Relaxed structures: Mo2S3Se

Biaxial strain was applied to Mo2S3Se in the (010) plane. Positive strain is tensile. Indices refer to the conventional cell of the ordered crystal (Pmm2). On the hexagonal axes of the simpler crystal in which S and Se aren't told apart, (010) is of the type {0001}. The atoms and the rest of the lattice relaxed, so that the only stress is the imposed one.

Mo2S3Se (Pmm2), relaxed in PBE+D3(BJ) (VASP):
{"group": "Pmm2", "cell": {"a": 3.18, "b": 12.271, "c": 5.503}, "sites": [["Mo", "1a", 0, 0, 0.6716], ["Mo", "1b", 0, 0.5, 0.3339], ["Mo", "1c", 0.5, 0, 0.161], ["Mo", "1d", 0.5, 0.5, 0.8333], ["S", "2g", 0, 0.3731, 0.6675], ["S", "2h", 0.5, 0.1274, 0.8325], ["S", "2h", 0.5, 0.3734, 0.1665], ["Se", "2g", 0, 0.1387, 0.3335]]}

Mo2S3Se (Pmm2), +1.2% biaxial strain in the (010) plane, relaxed in PBE+D3(BJ) (VASP):
{"group": "Pmm2", "cell": {"a": 3.218, "b": 12.218, "c": 5.569}, "sites": [["Mo", "1a", 0, 0, 0.6723], ["Mo", "1b", 0, 0.5, 0.3339], ["Mo", "1c", 0.5, 0, 0.1604], ["Mo", "1d", 0.5, 0.5, 0.8333], ["S", "2g", 0, 0.3735, 0.6674], ["S", "2h", 0.5, 0.1271, 0.8325], ["S", "2h", 0.5, 0.3738, 0.1665], ["Se", "2g", 0, 0.138, 0.3336]]}

Mo2S3Se (Pmm2), +2.4% biaxial strain in the (010) plane, relaxed in PBE+D3(BJ) (VASP):
{"group": "Pmm2", "cell": {"a": 3.256, "b": 12.166, "c": 5.636}, "sites": [["Mo", "1a", 0, 0, 0.6729], ["Mo", "1b", 0, 0.5, 0.3338], ["Mo", "1c", 0.5, 0, 0.1598], ["Mo", "1d", 0.5, 0.5, 0.8333], ["S", "2g", 0, 0.374, 0.6673], ["S", "2h", 0.5, 0.1267, 0.8326], ["S", "2h", 0.5, 0.3743, 0.1665], ["Se", "2g", 0, 0.1373, 0.3337]]}

Mo2S3Se (Pmm2), +3.6% biaxial strain in the (010) plane, relaxed in PBE+D3(BJ) (VASP):
{"group": "Pmm2", "cell": {"a": 3.294, "b": 12.116, "c": 5.702}, "sites": [["Mo", "1a", 0, 0, 0.6736], ["Mo", "1b", 0, 0.5, 0.3338], ["Mo", "1c", 0.5, 0, 0.1592], ["Mo", "1d", 0.5, 0.5, 0.8333], ["S", "2g", 0, 0.3744, 0.6673], ["S", "2h", 0.5, 0.1264, 0.8326], ["S", "2h", 0.5, 0.3747, 0.1665], ["Se", "2g", 0, 0.1367, 0.3337]]}

Mo2S3Se (Pmm2), +3.6% biaxial strain in the (010) plane, other dimensions held, relaxed in PBE+D3(BJ) (VASP):
{"group": "Pmm2", "cell": {"a": 3.294, "b": 12.271, "c": 5.702}, "sites": [["Mo", "1a", 0, 0, 0.6735], ["Mo", "1b", 0, 0.5, 0.3337], ["Mo", "1c", 0.5, 0, 0.1594], ["Mo", "1d", 0.5, 0.5, 0.8332], ["S", "2g", 0, 0.3759, 0.6672], ["S", "2h", 0.5, 0.1248, 0.8326], ["S", "2h", 0.5, 0.3761, 0.1665], ["Se", "2g", 0, 0.1352, 0.3338]]}
